Crystal record: Rb3LiH4O4 (Pm)

Rb3LiH4O4 was built from Na3LiH4O4 (Pm; itself made from NaOH by substitution) by replacing Na by Rb.

How was it computed?
Structure relaxed by PBEsol in the program VASP. Also run on that structure: the hybrid PBE0@PBE (GPAW). Relaxed separately: the machine-learned potential SevenNet-l3i5.

Computing times, on virtual CPUs of a shared server
Method | k-points | One run
PBEsol (VASP) | 6×6×2 | not given
r2SCAN (VASP) | 6×6×2 | not given
PBE0@PBE (GPAW) | 4×4×1 | 1.9 min on 2 CPUs
SevenNet-l3i5 | n/a | under 1 s on 1 CPU
One run is the wall time to compute the 12-atom cell from scratch, at fixed geometry with those k-points, plus any analysis of its bands, orbitals and charges, which differs between methods.

An atom moved by 0.9 Å as the cell relaxed, so its bonds may not be those that it was built with. The cell's proportions changed by 31% as it relaxed. A machine-learned potential finds that this structure, once disturbed, distorts and gains at least 14 meV per atom.

Where are the atoms?
data_Rb3LiH4O4
_symmetry_space_group_name_H-M 'Pm'
_symmetry_Int_Tables_number 6
_cell_length_a 4.306
_cell_length_b 3.838
_cell_length_c 10.917
_cell_angle_alpha 90
_cell_angle_beta 97.63
_cell_angle_gamma 90
loop_
_atom_site_label
_atom_site_fract_x
_atom_site_fract_y
_atom_site_fract_z
H1 0.6488 0.5 0.1981
H2 0.6714 0 0.267
H3 0.4016 0.5 0.7244
H4 0.4324 0 0.7989
Li1 0.4936 0.5 0.9471
O1 0.7983 0 0.3483
O2 0.5283 0.5 0.1159
O3 0.4717 0 0.8894
O4 0.3692 0.5 0.6342
Rb1 0.288 0.5 0.3878
Rb2 0.0337 0 0.0753
Rb3 0.8629 0 0.6137

What does the calculation predict?
Property | PBEsol | PBE0@PBE | SevenNet-l3i5
Band gap (eV) | 2.90 | 5.45 | n/a
Formation energy (eV/atom) | −1.371 | n/a | −1.303
Volume per atom (Å³) | 14.90 | n/a | 16.33
Harmonic-mean electron mass (m_e) | 0.501 | n/a | n/a

In PBEsol the gap is nearly direct; the valence edge is mainly O p; the conduction edge is mainly Rb s and O s.

What is known of its stability?
At 0 K, SevenNet-l3i5 finds it unstable, with imaginary vibration at the zone centre (down to 376i cm⁻¹).